Relaxed structures from a DFT study of interstitial Zn in HfSiO4 (I41/amd)

They can include metastable forms and reference structures, such as a clean host or a free molecule. Learned potentials proposed many of the starting structures, and made any amorphous part.

A periodic cell (Hf16O64Si16Zn, charge -4, atomic moments summing to 1.4 μB), relaxed in r2SCAN:
97
Lattice="6.5812 -6.5812 5.9708 6.5812 6.5812 5.9708 -6.5812 -6.5812 5.9708" pbc="T T T"
O 1.237 -1.632 2.638
O -1.231 -1.681 2.667
Si 0.02 -1.633 3.711
Hf 3.266 1.683 3.753
O 3.061 -2.814 4.167
O 3.259 -0.357 4.217
O 0 -2.869 4.805
O -0.009 -0.434 4.782
Hf 0.049 -4.961 5.189
Si 3.237 -1.625 5.227
O -2.085 -5.017 5.638
O 2.141 -4.833 5.556
O 2.077 1.647 5.634
O -4.497 -4.932 5.668
O 4.538 -4.875 5.656
O 4.485 1.681 5.677
O 4.455 -1.686 6.295
O 2.041 -1.641 6.325
Hf 6.567 -1.613 6.642
Si -3.285 -4.934 6.736
Si 3.292 -4.938 6.688
Hf -0.024 -1.839 6.715
Si 3.255 1.641 6.734
Hf 6.616 4.947 6.732
O 0.452 -6.108 6.839
O -0.169 -3.897 7.112
O 6.55 0.434 7.126
O 6.567 2.861 7.092
O 6.573 -6.112 7.219
O 6.581 -3.692 7.173
O 3.283 -6.173 7.745
O -3.335 -6.102 7.847
O 3.279 -3.759 7.803
O -3.322 -3.687 7.765
O 3.239 0.402 7.785
O 3.256 2.838 7.826
Hf 3.234 -8.252 8.2
Si -0.128 -5.275 8.173
Hf 3.255 -1.697 8.197
Si 6.553 1.657 8.178
Hf -3.059 -8.17 8.335
Si 6.554 -4.897 8.276
O -0.908 -6.971 8.403
O 1.256 -2.028 8.581
O -1.267 -1.812 8.607
O 5.334 -1.655 8.562
O 7.795 -1.614 8.577
O 1.197 -8.225 8.655
O 1.134 -5.084 9.25
O 5.324 1.671 9.239
O 5.302 -4.916 9.297
O 7.781 -4.879 9.322
O -1.265 -4.768 9.329
O 7.767 1.665 9.25
Si -0.252 -8.118 9.581
Si 6.557 -1.638 9.628
Si 0.044 -1.456 9.636
Hf 3.23 -4.956 9.675
Hf 3.288 1.623 9.721
Hf 9.865 1.702 9.667
O 3.281 -9.468 10.134
O 3.29 -7.028 10.086
O 3.316 -2.896 10.146
O 9.828 -2.851 10.111
O 3.246 -0.47 10.08
O 9.917 -0.429 10.123
O 6.52 -0.391 10.641
O 6.561 -2.849 10.678
O 0.042 -9.407 10.817
O -0.074 -6.994 10.826
O 0.027 -2.765 10.758
O -0.053 -0.429 11.017
Hf -0.055 -4.842 11.123
Si 3.279 -8.23 11.177
Si 3.278 -1.656 11.208
Si 9.897 -1.645 11.195
Hf 0.02 -11.466 11.299
Hf 6.558 -4.9 11.284
O 2.018 -4.985 11.545
O 4.441 -4.968 11.603
O 4.497 -8.24 12.246
O 2.056 -1.608 12.236
O 2.078 -8.188 12.257
O 8.682 -1.685 12.263
O 11.082 -1.69 12.296
O 4.514 -1.578 12.254
Si 3.208 -4.949 12.649
Hf 6.603 -1.626 12.673
O 6.616 -3.721 12.914
O 6.605 -6.258 13.007
O 3.273 -6.149 13.744
O 3.11 -3.702 13.665
Hf 3.301 -8.223 14.18
Zn 5.423 -3.41 14.426
Si 6.737 -6.016 14.609
O 5.454 -5.184 15.301
O 7.842 -5.005 15.314

A periodic cell (Hf16O64Si16Zn), relaxed in r2SCAN:
97
Lattice="6.5812 -6.5812 5.9708 6.5812 6.5812 5.9708 -6.5812 -6.5812 5.9708" pbc="T T T"
O -1.361 -1.742 2.46
O 1.212 -1.675 2.566
Hf 3.318 1.604 3.714
O 3.577 -2.935 4.107
O 3.472 -0.4 4.125
Si 1.046 -1.766 4.181
O 0.024 -2.852 4.891
O 0.179 -0.427 4.867
Hf -0.002 -4.913 5.23
Si 3.088 -1.69 5.15
O -4.516 -4.941 5.641
O -2.073 -4.928 5.637
O 2.081 -4.902 5.643
O 2.097 1.594 5.648
O 4.519 1.658 5.644
O 4.516 -5.002 5.667
O 4.399 -1.674 6.279
O 2.067 -1.619 6.535
Si 3.292 -4.958 6.728
Si -3.295 -4.94 6.708
Hf 6.457 -1.645 6.688
Si 3.315 1.6 6.719
Hf -0.03 -1.666 6.85
Hf 6.522 4.907 6.779
O 0.004 -6.147 7.123
O 6.557 -3.711 7.138
O 6.588 2.831 7.117
O 6.605 -6.153 7.158
O -0.014 -3.724 7.175
O 6.569 0.416 7.151
O -3.289 -6.162 7.776
O 3.254 -6.176 7.811
O 3.293 -3.754 7.831
O -3.295 -3.723 7.777
O 3.336 0.425 7.828
O 3.247 2.821 7.778
Hf 3.236 -8.313 8.081
Hf -3.235 -8.241 8.18
Si -0.016 -4.952 8.22
Si 6.624 -4.92 8.2
Hf 3.271 -1.642 8.212
Si 6.586 1.649 8.223
O -1.183 -8.212 8.565
O 1.209 -8.21 8.631
O 5.34 -1.658 8.618
O 7.763 -1.649 8.614
O 1.174 -1.656 8.717
O -1.262 -1.649 8.661
O 1.196 -4.959 9.303
O 5.367 -5.032 9.279
O -1.218 -4.934 9.295
O 7.8 -4.914 9.311
O 5.373 1.653 9.302
O 7.81 1.692 9.294
Si -0.019 -8.233 9.699
Zn 5.252 -7.003 9.7
Hf 3.197 -4.863 9.701
Si 6.558 -1.635 9.692
Hf 3.298 1.637 9.709
Hf 9.903 1.656 9.689
Si -0.055 -1.654 9.765
O 3.24 -9.455 10.104
O 3.285 -2.862 10.132
O 9.807 -2.886 10.075
O 3.284 -0.422 10.128
O 9.806 -0.434 10.081
O 3.325 -7.003 10.166
O -0.027 -9.457 10.765
O -0.03 -7.018 10.782
O -0.043 -2.89 10.807
O 6.549 -2.861 10.772
O -0.048 -0.434 10.826
O 6.567 -0.422 10.773
Si 9.817 -1.663 11.131
Hf -0.007 -11.534 11.2
Si 3.234 -8.284 11.214
Hf -0.014 -4.944 11.223
Si 3.261 -1.634 11.2
Hf 6.655 -4.869 11.269
O 4.532 -4.965 11.585
O 2.082 -4.939 11.598
O 8.608 -1.675 12.227
O 11.036 -1.676 12.176
O 2.015 -8.244 12.268
O 4.483 -8.236 12.262
O 2.057 -1.653 12.269
O 4.5 -1.644 12.259
Si 3.31 -4.955 12.669
Hf 6.56 -1.622 12.686
O 6.571 -6.144 13.118
O 6.608 -3.719 13.117
O 3.291 -6.167 13.743
O 3.324 -3.73 13.728
Hf 3.228 -8.235 14.168
Si 6.594 -4.942 14.204
O 5.38 -4.98 15.268
O 7.809 -4.951 15.272

A periodic cell (Hf16O64Si16Zn, charge -4), relaxed in r2SCAN:
97
Lattice="6.5812 -6.5812 5.9708 6.5812 6.5812 5.9708 -6.5812 -6.5812 5.9708" pbc="T T T"
O -1.227 -1.61 2.617
O 1.245 -1.598 2.698
Si -0.036 -1.612 3.702
Hf 3.221 1.696 3.791
O 3.321 -2.825 4.165
O 3.301 -0.384 4.207
O -0.009 -2.828 4.774
O -0.04 -0.418 4.841
Hf 0.03 -4.889 5.121
Si 3.296 -1.621 5.248
O -2.071 -5.005 5.424
O 2.102 -4.885 5.647
O -4.394 -4.91 5.711
O 4.547 -4.919 5.666
O 2.069 1.718 5.687
O 4.505 1.684 5.654
O 4.488 -1.654 6.34
O 2.061 -1.626 6.301
Si 3.318 -4.906 6.732
Hf 6.575 -1.602 6.678
Hf -0.008 -1.523 6.737
Si 3.315 1.665 6.747
Hf 6.54 4.958 6.744
Si -3.077 -4.836 6.815
O -0.251 -5.959 7.004
O 6.624 -6.111 7.141
O -0.024 -3.57 7.093
O 6.608 0.454 7.123
O 6.627 2.899 7.116
O 6.605 -3.673 7.193
O 3.238 -6.136 7.793
Si -1.038 -4.675 7.759
O 3.32 -3.689 7.809
O 3.317 0.406 7.771
O -3.403 -6.131 7.866
O 3.34 2.834 7.858
Si 6.597 -4.911 8.228
Hf 3.289 -1.636 8.23
Si 6.65 1.68 8.169
Hf -3.214 -8.15 8.254
Zn 1.123 -6.395 8.314
Hf 2.807 -8.332 8.447
O 1.224 -1.605 8.629
O 5.35 -1.596 8.638
O 7.784 -1.536 8.616
O -1.107 -8.152 8.665
O -1.217 -1.604 8.657
O 5.436 1.648 9.229
O 7.875 1.693 9.249
O 5.36 -4.927 9.274
O 7.765 -4.969 9.355
O -1.237 -4.848 9.373
O 1.312 -4.91 9.451
Si 0.382 -8.277 9.665
Si 0.02 -1.614 9.724
Si 6.584 -1.596 9.696
Hf 3.318 1.63 9.724
Hf 9.981 1.681 9.724
Hf 3.294 -4.914 9.774
O 9.855 -2.821 10.119
O 3.273 -0.451 10.101
O 3.368 -9.486 10.228
O 3.413 -6.971 10.161
O 3.324 -2.849 10.172
O 9.841 -0.388 10.157
O 6.598 -2.861 10.695
O -0.054 -7.019 10.832
O 0.062 -2.841 10.77
O 0.038 -0.396 10.794
O 6.63 -0.393 10.768
O 0.063 -9.43 10.873
Hf 0.046 -4.942 11.138
Hf 0.135 -11.49 11.231
Si 3.26 -8.195 11.212
Hf 6.527 -4.927 11.201
Si 3.274 -1.614 11.232
Si 9.897 -1.625 11.233
O 4.458 -5.016 11.575
O 2.079 -4.908 11.731
O 11.207 -1.623 12.119
O 4.481 -8.215 12.328
O 2.077 -8.105 12.315
O 8.66 -1.742 12.265
O 2.068 -1.629 12.302
O 4.488 -1.547 12.302
Si 3.331 -4.903 12.738
Hf 6.565 -1.735 12.736
O 6.126 -3.779 12.856
O 6.696 -6.015 13.164
O 2.939 -10.195 13.823
O 3.386 -6.098 13.833
O 3.367 -3.667 13.786
Hf 3.249 -8.203 14.216
Si 6.703 -4.619 14.196
O 7.493 -2.907 14.359
O 7.851 -5.077 15.342
O 5.46 -4.767 15.294

A periodic cell (Hf42O168Si42Zn, charge +2), relaxed in r2SCAN:
253
Lattice="-13.1625 0 5.9708 -6.5812 -13.1625 0 3.2906 3.2906 14.927" pbc="T T T"
O -4.507 -8.224 0.339
Si -3.291 -4.921 0.742
O -6.661 -10.256 1.131
O -6.781 -12.695 1.187
O -9.86 -12.731 1.822
O -3.288 -6.133 1.825
O -3.295 -3.705 1.824
Si -6.707 -11.402 2.25
Si -6.584 -4.917 2.246
Hf -3.337 -1.642 2.251
O -5.364 -8.224 2.647
O -1.214 -1.689 2.626
O -7.798 -8.218 2.657
O -5.381 -1.634 2.66
O -11.952 -11.523 3.314
O -7.799 -4.924 3.327
O -5.366 -4.926 3.324
O -7.829 -11.432 3.379
Hf -9.903 -11.504 3.742
Si -6.577 -8.222 3.733
Hf -9.871 -4.94 3.735
Hf -3.294 -4.924 3.735
Si -6.598 -1.645 3.736
O -9.884 -9.443 4.144
O -9.877 -7.009 4.148
O -3.294 -6.998 4.145
O -3.29 -2.851 4.139
O -3.276 -0.423 4.139
O -9.905 -2.854 4.169
O -13.152 -9.454 4.807
O -6.549 -9.457 4.796
O -13.164 -7.028 4.806
O -6.581 -7.013 4.817
O -6.581 -2.859 4.819
O -6.597 -0.429 4.818
O -0.02 -0.404 4.781
Hf -13.134 -11.516 5.211
Si -9.875 -8.228 5.225
Hf -13.166 -4.988 5.202
Hf -6.577 -4.939 5.229
Si -9.863 -1.634 5.234
Si -3.274 -1.639 5.222
Hf -6.607 -11.511 5.264
O -11.085 -11.526 5.641
O -15.206 -11.435 5.577
O -11.097 -4.945 5.645
O -8.657 -4.943 5.64
O -4.504 -4.929 5.637
O -2.072 -4.925 5.633
O -8.659 -11.522 5.658
O -17.69 -11.582 5.805
O -15.237 -8.224 6.298
O -11.089 -8.234 6.307
O -8.653 -8.24 6.299
O -4.512 -8.212 6.31
O -8.658 -1.692 6.331
O -11.111 -1.571 6.318
O -4.491 -1.637 6.297
O -2.054 -1.645 6.294
Si -9.875 -11.526 6.731
Si -16.328 -11.402 6.706
Hf -13.161 -8.243 6.72
Hf -6.582 -8.218 6.722
Si -9.873 -4.976 6.711
Si -3.287 -4.932 6.717
Hf -13.33 -1.79 6.658
Hf -6.535 -1.653 6.707
O -13.165 -10.314 7.131
O -6.579 -10.306 7.127
O -13.164 -6.173 7.123
O -6.583 -6.15 7.131
O -13.161 -3.754 7.128
O -6.574 -3.718 7.133
O -6.596 0.421 7.135
O 0.009 0.433 7.124
Zn -11.517 0.102 7.452
O -16.375 -10.257 7.826
O -9.879 -10.309 7.803
O -9.87 -6.175 7.801
O -3.289 -6.147 7.799
O -9.874 -3.754 7.8
O -3.283 -3.715 7.796
O -3.29 0.419 7.801
O -9.675 0.466 7.767
Si -13.148 -11.525 8.215
Hf -16.448 -8.179 8.215
Hf -9.874 -8.247 8.209
Hf -3.294 -8.217 8.212
Si -13.162 -4.975 8.216
Si -6.578 -4.937 8.213
Hf -3.262 -1.649 8.215
Si 0 1.644 8.216
Hf -9.705 -1.79 8.27
O -14.38 -8.222 8.625
O -11.947 -8.237 8.623
O -7.798 -8.232 8.62
O -5.365 -8.224 8.626
O -7.731 -1.674 8.639
O -11.924 -1.568 8.605
O -5.326 -1.642 8.62
O -1.197 -1.644 8.615
O -18.508 -11.582 9.121
O -14.361 -11.511 9.309
O -11.937 -11.525 9.293
O -14.378 -4.941 9.287
O -11.938 -4.947 9.281
O -7.8 -4.931 9.288
O -5.363 -4.938 9.293
O -1.218 1.642 9.289
O 1.215 1.647 9.292
Hf -16.392 -11.47 9.745
Si -13.162 -8.228 9.704
Si -6.584 -8.226 9.702
Hf -9.866 -4.988 9.722
Hf -3.288 -4.93 9.7
Si -13.17 -1.633 9.692
Si -6.511 -1.648 9.724
Si 0.016 -1.644 9.699
Hf -3.289 1.636 9.708
O -9.874 -9.454 10.117
O -16.462 -9.428 10.129
O -9.875 -7.027 10.118
O -3.274 -7.006 10.124
O -9.835 -2.871 10.12
O -3.278 -2.86 10.117
O -9.843 -0.439 10.079
O -3.275 -0.431 10.119
O -13.167 -9.443 10.786
O -6.583 -9.441 10.784
O -13.161 -7.008 10.78
O -6.587 -7.011 10.784
O -13.129 -2.853 10.756
O -6.549 -2.864 10.792
O -6.557 -0.424 10.785
O 0.013 -0.428 10.778
Si -16.459 -8.205 11.205
Si -9.882 -8.243 11.198
Si -3.278 -8.224 11.197
Hf -13.162 -4.941 11.193
Hf -6.574 -4.937 11.199
Si -9.856 -1.633 11.195
Si -3.281 -1.646 11.199
Hf -0.011 1.646 11.19
Hf -6.563 1.651 11.209
O -17.67 -11.519 11.569
O -15.246 -11.509 11.61
O -11.083 -4.938 11.6
O -8.654 -4.947 11.606
O -4.504 -4.927 11.607
O -2.069 -4.922 11.603
O -4.508 1.645 11.609
O -2.078 1.648 11.609
O 2.065 1.657 11.612
O -15.241 -8.215 12.278
O -11.097 -8.231 12.275
O -8.665 -8.23 12.275
O -4.504 -8.22 12.274
O -11.085 -1.631 12.252
O -8.643 -1.632 12.272
O -4.499 -1.641 12.279
O -2.067 -1.645 12.278
Si -16.472 -11.512 12.687
Hf -13.168 -8.223 12.687
Hf -6.607 -8.22 12.677
Si -9.87 -4.935 12.688
Si -3.285 -4.914 12.679
Hf -13.15 -1.65 12.686
Hf -6.568 -1.644 12.698
Hf -0.003 -1.649 12.683
Si -3.295 1.649 12.689
O -13.173 -10.299 13.104
O -6.606 -10.295 13.1
O -13.162 -6.147 13.095
O -6.58 -6.149 13.1
O -13.155 -3.717 13.089
O -6.585 -3.716 13.101
O -6.59 0.434 13.103
O -0.03 0.428 13.092
O -16.476 -10.295 13.763
O -9.887 -10.297 13.766
O -9.877 -6.15 13.766
O -3.283 -6.137 13.754
O -9.871 -3.712 13.758
O -3.286 -3.707 13.77
O -9.889 0.432 13.761
O -3.3 0.435 13.769
Hf -3.358 -8.177 14.138
Hf -9.882 -8.224 14.176
Si -13.16 -4.932 14.176
Si -6.583 -4.931 14.181
Hf -9.862 -1.644 14.179
Hf -3.288 -1.629 14.181
Si -6.598 1.648 14.184
Si -0.07 1.645 14.161
O -14.385 -8.227 14.591
O -11.951 -8.225 14.594
O -7.811 -8.227 14.59
O -5.388 -8.215 14.575
O -11.934 -1.644 14.583
O -7.795 -1.638 14.597
O -5.363 -1.636 14.599
O -1.215 -1.637 14.592
O 1.15 1.62 15.245
O -14.375 -4.931 15.257
O -11.946 -4.932 15.257
O -7.798 -4.933 15.261
O -5.366 -4.923 15.26
O -7.812 1.647 15.267
O -5.386 1.649 15.268
O -1.255 1.655 15.264
Si -13.169 -8.227 15.665
Si -6.6 -8.222 15.668
Hf -9.872 -4.934 15.667
Hf -3.296 -4.885 15.668
Si -6.58 -1.639 15.679
Hf -9.881 1.648 15.674
Hf -3.32 1.651 15.671
O -16.441 -9.442 16.095
O -9.876 -9.444 16.08
O -9.869 -7.007 16.079
O -9.869 -2.859 16.08
O -3.291 -2.842 16.091
O -9.87 -0.423 16.089
O -3.296 -0.414 16.092
O -13.153 -2.86 16.749
O -13.175 -9.438 16.758
O -13.169 -7.015 16.754
O -6.582 -7.01 16.752
O -6.581 -2.854 16.76
O -6.587 -0.424 16.765
Si -9.872 -8.226 17.149
Hf -13.164 -4.927 17.157
Hf -6.584 -4.929 17.163
Si -9.871 -1.646 17.161
Hf -6.593 1.642 17.168
O -11.094 -4.951 17.579
O -8.657 -4.939 17.572
O -4.527 1.645 17.59
O -8.659 1.658 17.601
O -11.088 -8.231 18.223
O -11.086 -1.657 18.244
O -15.241 -8.23 18.286
O -8.659 -1.648 18.25
Hf -13.14 -8.22 18.617
Si -9.872 -4.951 18.649
Si -9.886 1.657 18.66
O -13.196 -6.168 19.086
O -13.162 -3.723 19.066
O -6.561 2.887 19.102
O -9.909 0.419 19.734
O -9.9 2.852 19.775
Si -13.168 -4.933 20.149
O -11.942 -1.635 20.564

A periodic cell (Hf42O168Si42Zn), relaxed in r2SCAN:
253
Lattice="-13.1625 0 5.9708 -6.5812 -13.1625 0 3.2906 3.2906 14.927" pbc="T T T"
O -4.514 -8.246 0.339
Si -3.315 -4.993 0.729
O -6.562 -12.73 1.172
O -6.588 -10.287 1.178
O -9.901 -12.74 1.845
O -3.295 -6.188 1.826
O -3.341 -3.773 1.798
Hf -3.341 -1.734 2.1
Si -6.527 -11.505 2.231
Si -6.588 -4.936 2.232
O -1.353 -1.734 2.453
O -5.39 -1.637 2.64
O -7.807 -8.23 2.656
O -5.369 -8.225 2.655
O -7.786 -11.61 3.308
O -11.974 -11.514 3.317
O -7.806 -4.934 3.309
O -5.373 -4.946 3.316
Hf -9.962 -11.44 3.728
Si -6.585 -8.218 3.728
Hf -3.29 -4.952 3.731
Hf -9.885 -4.932 3.725
Si -6.601 -1.643 3.721
Zn -1.317 -0.418 3.727
O -9.868 -9.43 4.147
O -9.873 -7.008 4.134
O -9.883 -2.865 4.132
O -3.334 -2.876 4.125
O -3.291 -7.015 4.151
O -3.244 -0.419 4.197
O -13.163 -9.45 4.808
O -6.586 -9.441 4.808
O -13.169 -7.017 4.821
O -6.586 -7.009 4.811
O -6.591 -2.859 4.8
O -6.582 -0.424 4.801
O 0.191 -0.426 4.868
Hf -13.185 -11.513 5.232
Si -9.871 -8.207 5.228
Hf -13.174 -4.937 5.229
Hf -6.583 -4.93 5.213
Si -3.31 -1.705 5.237
Si -9.896 -1.649 5.212
Hf -6.496 -11.451 5.305
O -17.68 -11.514 5.634
O -15.244 -11.521 5.63
O -11.076 -11.503 5.623
O -8.63 -11.525 5.62
O -11.091 -4.953 5.626
O -8.655 -4.948 5.623
O -4.506 -4.939 5.635
O -2.074 -4.931 5.64
O -15.239 -8.246 6.309
O -11.087 -8.224 6.302
O -8.649 -8.222 6.297
O -4.512 -8.232 6.302
O -11.098 -1.653 6.289
O -4.519 -1.66 6.303
O -2.068 -1.658 6.29
O -8.658 -1.645 6.275
Si -16.461 -11.52 6.708
Si -9.85 -11.521 6.706
Hf -13.165 -8.219 6.719
Hf -6.579 -8.197 6.725
Si -9.873 -4.95 6.701
Si -3.291 -4.938 6.719
Hf -6.584 -1.645 6.704
Hf -13.212 -1.674 6.758
O -13.154 -10.297 7.117
O -6.553 -10.292 7.144
O -6.566 -6.147 7.116
O -13.171 -3.746 7.104
O -6.579 -3.72 7.122
O -6.568 0.438 7.115
O -13.16 -6.159 7.153
O -0.015 0.44 7.158
O -16.452 -10.31 7.792
O -9.854 -10.303 7.783
O -9.871 -6.161 7.785
O -3.291 -6.154 7.797
O -9.857 -3.726 7.763
O -3.288 -3.717 7.795
O -9.869 0.423 7.776
O -3.283 0.422 7.781
Si -13.143 -11.509 8.199
Si -6.581 -11.51 8.233
Hf -16.453 -8.25 8.222
Hf -9.874 -8.225 8.214
Hf -3.291 -8.226 8.215
Si -13.162 -4.925 8.22
Si -6.566 -4.936 8.202
Hf -9.809 -1.656 8.167
Hf -3.311 -1.649 8.221
O -11.948 -1.671 8.532
O -14.378 -8.232 8.626
O -11.946 -8.234 8.62
O -7.795 -8.218 8.615
O -5.367 -8.21 8.619
O -7.752 -1.629 8.553
O -5.357 -1.644 8.627
O -1.242 -1.656 8.653
O -18.512 -11.499 9.315
O -14.354 -11.487 9.278
O -11.931 -11.517 9.276
O -7.775 -4.985 9.279
O -14.381 -4.933 9.296
O -11.938 -4.886 9.294
O -5.353 -4.932 9.281
O 1.213 1.643 9.305
O -1.224 1.659 9.294
Hf -16.402 -11.545 9.698
Si -13.159 -8.224 9.704
Si -6.582 -8.219 9.701
Hf -9.836 -4.922 9.693
Hf -3.295 -4.94 9.711
Si -6.59 -1.644 9.692
Hf -3.295 1.645 9.703
Si -0.039 -1.661 9.754
O -16.452 -9.449 10.12
O -9.875 -9.446 10.111
O -9.876 -7.016 10.111
O -3.301 -7.013 10.12
O -9.574 -2.924 10.072
O -3.308 -2.865 10.117
Si -12.101 -1.759 10.15
O -9.667 -0.386 10.094
O -3.309 -0.432 10.113
O -13.156 -9.439 10.785
O -6.586 -9.44 10.769
O -13.152 -7.005 10.778
O -6.576 -7.011 10.788
O -6.601 -2.867 10.761
O -6.603 -0.425 10.765
O -0.047 -0.433 10.802
O -13.111 -2.855 10.864
Si -10.055 -1.677 11.118
Si -16.452 -8.234 11.198
Si -9.876 -8.228 11.191
Si -3.305 -8.23 11.198
Hf -13.16 -4.923 11.21
Hf -6.587 -4.936 11.191
Si -3.332 -1.648 11.199
Hf -6.577 1.645 11.19
Hf -0.017 1.645 11.189
O -17.632 -11.533 11.637
O -15.209 -11.481 11.621
O -8.64 -4.989 11.624
O -11.076 -4.895 11.611
O -4.516 -4.943 11.609
O -2.085 -4.949 11.619
O -4.519 1.645 11.601
O -2.096 1.646 11.599
O 2.052 1.645 11.621
O -8.746 -1.663 12.25
O -15.237 -8.226 12.278
O -11.091 -8.231 12.273
O -8.662 -8.228 12.274
O -4.519 -8.232 12.281
O -4.554 -1.65 12.267
O -2.114 -1.653 12.278
O -11.079 -1.616 12.505
Hf -13.163 -8.232 12.684
Hf -6.593 -8.22 12.682
Si -9.862 -4.942 12.694
Si -3.304 -4.948 12.693
Hf -0.031 -1.664 12.698
Hf -6.683 -1.65 12.654
Si -9.829 1.648 12.712
Si -3.308 1.643 12.683
Hf -13.168 -1.677 12.816
O -13.16 -10.301 13.105
O -6.638 -10.297 13.062
O -13.157 -6.163 13.105
O -6.575 -6.159 13.11
O -6.601 -3.723 13.093
O -6.605 0.426 13.094
O -0.061 0.414 13.065
O -13.183 -3.738 13.154
O -16.45 -10.287 13.776
O -9.892 -10.304 13.763
O -9.89 -6.167 13.767
O -3.306 -6.162 13.775
O -9.857 -3.747 13.798
O -3.306 -3.731 13.771
O -3.319 0.426 13.759
O -9.835 0.452 13.807
Si -0.055 1.639 14.117
Hf -9.879 -8.229 14.175
Hf -3.302 -8.242 14.179
Si -13.17 -4.968 14.207
Si -6.588 -4.935 14.177
Hf -9.872 -1.648 14.193
Hf -3.329 -1.65 14.162
Si -6.597 1.639 14.176
O -14.384 -8.227 14.594
O -11.951 -8.23 14.595
O -7.806 -8.232 14.599
O -5.372 -8.244 14.606
O -1.242 -1.684 14.582
O -7.801 -1.647 14.58
O -5.375 -1.648 14.591
O -11.975 -1.668 14.682
O -1.261 1.628 15.213
O 1.169 1.627 15.153
O -14.389 -4.966 15.28
O -11.956 -4.956 15.285
O -7.798 -4.946 15.266
O -5.373 -4.93 15.263
O -5.382 1.633 15.257
O -7.804 1.652 15.267
Si -13.17 -8.233 15.672
Si -6.592 -8.241 15.68
Hf -9.88 -4.936 15.673
Hf -3.294 -4.928 15.669
Si -6.589 -1.643 15.662
Hf -9.875 1.641 15.689
Hf -3.33 1.64 15.665
O -16.466 -9.443 16.09
O -9.89 -9.448 16.084
O -9.881 -7.013 16.088
O -9.874 -2.875 16.108
O -3.303 -2.866 16.085
O -9.88 -0.427 16.11
O -3.299 -0.43 16.08
O -13.172 -9.45 16.749
O -6.596 -2.858 16.746
O -6.601 -0.43 16.746
O -13.172 -7.023 16.759
O -6.588 -7.017 16.765
O -13.215 -2.88 16.791
Si -9.903 -8.231 17.157
Hf -13.172 -4.954 17.186
Hf -6.587 -4.915 17.151
Si -9.891 -1.651 17.176
Hf -6.603 1.642 17.163
O -11.094 -4.94 17.589
O -8.654 -4.944 17.586
O -8.673 1.649 17.587
O -4.531 1.645 17.575
O -15.251 -8.232 18.248
O -11.105 -8.233 18.246
O -11.113 -1.656 18.248
O -8.671 -1.653 18.253
Hf -13.18 -8.236 18.652
Si -9.874 -4.938 18.662
Si -9.892 1.642 18.672
O -13.167 -6.168 19.077
O -13.172 -3.74 19.084
O -6.595 2.86 19.062
O -9.888 0.415 19.732
O -9.89 2.862 19.744
Si -13.167 -4.955 20.161
O -11.966 -1.671 20.559
